Relaxed structures: LiBa2AgP2

In LiBa2AgP2, every P atom was replaced by As or Sb. Each began in the structure of LiBa2AgP2, and the atoms and the lattice relaxed within its symmetry.

LiBa2AgP2 (P-6m2), relaxed in PBE0-1/3 (VASP):
{"group": "P-6m2", "cell": {"a": 4.495, "c": 8.787}, "sites": [["Ag", "1f", "2/3", "1/3", 0.5], ["Ba", "2h", "1/3", "2/3", 0.2477], ["Li", "1a", 0, 0, 0], ["P", "1b", 0, 0, 0.5], ["P", "1e", "2/3", "1/3", 0]]}

LiBa2AgP2 (P-6m2), relaxed in vdW-DF-cx (SIESTA):
{"group": "P-6m2", "cell": {"a": 4.507, "c": 8.684}, "sites": [["Ag", "1f", "2/3", "1/3", 0.5], ["Ba", "2h", "1/3", "2/3", 0.2484], ["Li", "1a", 0, 0, 0], ["P", "1b", 0, 0, 0.5], ["P", "1e", "2/3", "1/3", 0]]}

LiBa2AgAs2 (P-6m2), relaxed in PBE0-1/3 (VASP):
{"group": "P-6m2", "cell": {"a": 4.615, "c": 8.889}, "sites": [["Ag", "1f", "2/3", "1/3", 0.5], ["As", "1b", 0, 0, 0.5], ["As", "1e", "2/3", "1/3", 0], ["Ba", "2h", "1/3", "2/3", 0.2485], ["Li", "1a", 0, 0, 0]]}

LiBa2AgAs2 (P-6m2), relaxed in HSE06 (VASP):
{"group": "P-6m2", "cell": {"a": 4.623, "c": 8.907}, "sites": [["Ag", "1f", "2/3", "1/3", 0.5], ["As", "1b", 0, 0, 0.5], ["As", "1e", "2/3", "1/3", 0], ["Ba", "2h", "1/3", "2/3", 0.2485], ["Li", "1a", 0, 0, 0]]}

LiBa2AgAs2 (P-6m2), relaxed in vdW-DF-cx (SIESTA):
{"group": "P-6m2", "cell": {"a": 4.636, "c": 8.735}, "sites": [["Ag", "1f", "2/3", "1/3", 0.5], ["As", "1b", 0, 0, 0.5], ["As", "1e", "2/3", "1/3", 0], ["Ba", "2h", "1/3", "2/3", 0.2496], ["Li", "1a", 0, 0, 0]]}

LiBa2AgSb2 (P-6m2), relaxed in PBEsol (Quantum ESPRESSO):
{"group": "P-6m2", "cell": {"a": 4.829, "c": 9.063}, "sites": [["Ag", "1f", "2/3", "1/3", 0.5], ["Ba", "2h", "1/3", "2/3", 0.2506], ["Li", "1a", 0, 0, 0], ["Sb", "1b", 0, 0, 0.5], ["Sb", "1e", "2/3", "1/3", 0]]}

LiBa2AgSb2 (P-6m2), relaxed in LDA (GPAW):
{"group": "P-6m2", "cell": {"a": 4.771, "c": 8.986}, "sites": [["Ag", "1f", "2/3", "1/3", 0.5], ["Ba", "2h", "1/3", "2/3", 0.2507], ["Li", "1a", 0, 0, 0], ["Sb", "1b", 0, 0, 0.5], ["Sb", "1e", "2/3", "1/3", 0]]}

LiBa2AgSb2 (P-6m2), relaxed in PBE0-1/3 (VASP):
{"group": "P-6m2", "cell": {"a": 4.874, "c": 9.219}, "sites": [["Ag", "1f", "2/3", "1/3", 0.5], ["Ba", "2h", "1/3", "2/3", 0.2498], ["Li", "1a", 0, 0, 0], ["Sb", "1b", 0, 0, 0.5], ["Sb", "1e", "2/3", "1/3", 0]]}

LiBa2AgSb2 (P-6m2), relaxed in HSE06 (VASP):
{"group": "P-6m2", "cell": {"a": 4.882, "c": 9.234}, "sites": [["Ag", "1f", "2/3", "1/3", 0.5], ["Ba", "2h", "1/3", "2/3", 0.2498], ["Li", "1a", 0, 0, 0], ["Sb", "1b", 0, 0, 0.5], ["Sb", "1e", "2/3", "1/3", 0]]}

LiBa2AgSb2 (P-6m2), relaxed in vdW-DF-cx (SIESTA):
{"group": "P-6m2", "cell": {"a": 4.887, "c": 8.987}, "sites": [["Ag", "1f", "2/3", "1/3", 0.5], ["Ba", "2h", "1/3", "2/3", 0.2513], ["Li", "1a", 0, 0, 0], ["Sb", "1b", 0, 0, 0.5], ["Sb", "1e", "2/3", "1/3", 0]]}

LiBa2AgAs2 (P-6m2), held on the lattice of LiBa2AgP2, relaxed in r2SCAN (VASP):
{"group": "P-6m2", "cell": {"a": 4.499, "c": 8.843}, "sites": [["Ag", "1f", "2/3", "1/3", 0.5], ["As", "1b", 0, 0, 0.5], ["As", "1e", "2/3", "1/3", 0], ["Ba", "2h", "1/3", "2/3", 0.2484], ["Li", "1a", 0, 0, 0]]}

LiBa2AgAs2 (P-6m2), held on the lattice of LiBa2AgP2, relaxed in PBEsol (Quantum ESPRESSO):
{"group": "P-6m2", "cell": {"a": 4.45, "c": 8.72}, "sites": [["Ag", "1f", "2/3", "1/3", 0.5], ["As", "1b", 0, 0, 0.5], ["As", "1e", "2/3", "1/3", 0], ["Ba", "2h", "1/3", "2/3", 0.2482], ["Li", "1a", 0, 0, 0]]}

LiBa2AgAs2 (P-6m2), held on the lattice of LiBa2AgP2, relaxed in LDA (GPAW):
{"group": "P-6m2", "cell": {"a": 4.409, "c": 8.655}, "sites": [["Ag", "1f", "2/3", "1/3", 0.5], ["As", "1b", 0, 0, 0.5], ["As", "1e", "2/3", "1/3", 0], ["Ba", "2h", "1/3", "2/3", 0.2483], ["Li", "1a", 0, 0, 0]]}

LiBa2AgAs2 (P-6m2), held on the lattice of LiBa2AgP2, relaxed in PBE0-1/3 (VASP):
{"group": "P-6m2", "cell": {"a": 4.494, "c": 8.787}, "sites": [["Ag", "1f", "2/3", "1/3", 0.5], ["As", "1b", 0, 0, 0.5], ["As", "1e", "2/3", "1/3", 0], ["Ba", "2h", "1/3", "2/3", 0.2479], ["Li", "1a", 0, 0, 0]]}

LiBa2AgAs2 (P-6m2), held on the lattice of LiBa2AgP2, relaxed in HSE06 (VASP):
{"group": "P-6m2", "cell": {"a": 4.501, "c": 8.807}, "sites": [["Ag", "1f", "2/3", "1/3", 0.5], ["As", "1b", 0, 0, 0.5], ["As", "1e", "2/3", "1/3", 0], ["Ba", "2h", "1/3", "2/3", 0.2479], ["Li", "1a", 0, 0, 0]]}

LiBa2AgAs2 (P-6m2), held on the lattice of LiBa2AgP2, relaxed in vdW-DF-cx (SIESTA):
{"group": "P-6m2", "cell": {"a": 4.507, "c": 8.684}, "sites": [["Ag", "1f", "2/3", "1/3", 0.5], ["As", "1b", 0, 0, 0.5], ["As", "1e", "2/3", "1/3", 0], ["Ba", "2h", "1/3", "2/3", 0.2487], ["Li", "1a", 0, 0, 0]]}
